Relaxed structures: Zr2Se

Films of Zr2Se with (11-20) faces were cut to different thicknesses. Each has the bulk's composition, and bare surfaces. The in-plane lattice was held at the bulk's, and all atoms relaxed.

The (11-20) surface of Zr2Se (P63/mmc), 3.5 Å film, relaxed in r2SCAN:
12
Lattice="12.3359 0 0 0 6.0795 0 0 0 14.7273" pbc="T T F"
Se 9.252 2.58 5.94
Se 3.084 3.5 5.94
Zr 7.459 0.814 7.107
Zr 11.045 0.814 7.107
Zr 1.291 5.266 7.107
Zr 4.877 5.266 7.107
Zr 1.291 2.226 7.621
Zr 4.877 2.226 7.621
Zr 7.459 3.854 7.621
Zr 11.045 3.854 7.621
Se 3.084 0.46 8.787
Se 9.252 5.619 8.787

The (11-20) surface of Zr2Se (P63/mmc), 3.5 Å film, relaxed in PBEsol:
12
Lattice="12.2649 0 0 0 5.9853 0 0 0 14.7273" pbc="T T F"
Se 9.199 2.495 5.905
Se 3.066 3.491 5.905
Zr 7.449 0.774 7.133
Zr 10.948 0.774 7.133
Zr 1.317 5.211 7.133
Zr 4.815 5.211 7.133
Zr 1.317 2.218 7.594
Zr 4.815 2.218 7.594
Zr 7.449 3.767 7.594
Zr 10.948 3.767 7.594
Se 3.066 0.498 8.823
Se 9.199 5.487 8.823

The (11-20) surface of Zr2Se (P63/mmc), 5.2 Å film, relaxed in r2SCAN:
18
Lattice="12.3359 0 0 0 6.0795 0 0 0 16.4546" pbc="T T F"
Se 9.252 2.892 6.134
Se 3.084 3.188 6.134
Zr 7.284 1.074 6.78
Zr 11.22 1.074 6.78
Zr 1.116 5.006 6.78
Zr 5.052 5.006 6.78
Se 3.084 0.102 8.227
Zr 1.389 2.29 8.227
Zr 4.779 2.29 8.227
Zr 7.557 3.79 8.227
Zr 10.947 3.79 8.227
Se 9.252 5.977 8.227
Zr 7.284 1.074 9.674
Zr 11.22 1.074 9.674
Zr 1.116 5.006 9.674
Zr 5.052 5.006 9.674
Se 9.252 2.892 10.32
Se 3.084 3.188 10.32

The (11-20) surface of Zr2Se (P63/mmc), 5.2 Å film, relaxed in PBEsol:
18
Lattice="12.2649 0 0 0 5.9853 0 0 0 16.4546" pbc="T T F"
Se 9.199 2.872 6.17
Se 3.066 3.114 6.17
Zr 7.244 1.076 6.804
Zr 11.153 1.076 6.804
Zr 1.112 4.909 6.804
Zr 5.021 4.909 6.804
Se 3.066 0.084 8.227
Zr 1.396 2.256 8.227
Zr 4.736 2.256 8.227
Zr 7.529 3.73 8.227
Zr 10.869 3.73 8.227
Se 9.199 5.902 8.227
Zr 7.244 1.076 9.65
Zr 11.153 1.076 9.65
Zr 1.112 4.909 9.65
Zr 5.021 4.909 9.65
Se 9.199 2.872 10.285
Se 3.066 3.114 10.285

The (11-20) surface of Zr2Se (P63/mmc), 6.9 Å film, relaxed in r2SCAN:
24
Lattice="12.3359 0 0 0 6.0795 0 0 0 18.1819" pbc="T T F"
Se 9.252 2.884 6.169
Se 3.084 3.195 6.169
Zr 7.252 1.077 6.76
Zr 11.252 1.077 6.76
Zr 1.084 5.002 6.76
Zr 5.084 5.002 6.76
Se 3.084 0.111 8.079
Se 9.252 5.968 8.079
Zr 1.321 2.236 8.223
Zr 4.847 2.236 8.223
Zr 7.489 3.844 8.223
Zr 11.015 3.844 8.223
Zr 7.489 0.804 9.959
Zr 11.015 0.804 9.959
Zr 1.321 5.275 9.959
Zr 4.847 5.275 9.959
Se 9.252 2.929 10.103
Se 3.084 3.151 10.103
Zr 1.084 1.962 11.422
Zr 5.084 1.962 11.422
Zr 7.252 4.117 11.422
Zr 11.252 4.117 11.422
Se 3.084 0.156 12.013
Se 9.252 5.924 12.013

The (11-20) surface of Zr2Se (P63/mmc), 6.9 Å film, relaxed in PBEsol:
24
Lattice="12.2649 0 0 0 5.9853 0 0 0 18.1819" pbc="T T F"
Se 9.199 2.831 6.227
Se 3.066 3.154 6.227
Zr 7.195 1.076 6.814
Zr 11.203 1.076 6.814
Zr 1.062 4.909 6.814
Zr 5.07 4.909 6.814
Se 3.066 0.147 8.037
Se 9.199 5.839 8.037
Zr 1.339 2.253 8.28
Zr 4.793 2.253 8.28
Zr 7.472 3.733 8.28
Zr 10.926 3.733 8.28
Zr 7.472 0.74 9.902
Zr 10.926 0.74 9.902
Zr 1.339 5.245 9.902
Zr 4.793 5.245 9.902
Se 9.199 2.846 10.145
Se 3.066 3.139 10.145
Zr 1.062 1.917 11.368
Zr 5.07 1.917 11.368
Zr 7.195 4.069 11.368
Zr 11.203 4.069 11.368
Se 3.066 0.161 11.955
Se 9.199 5.824 11.955
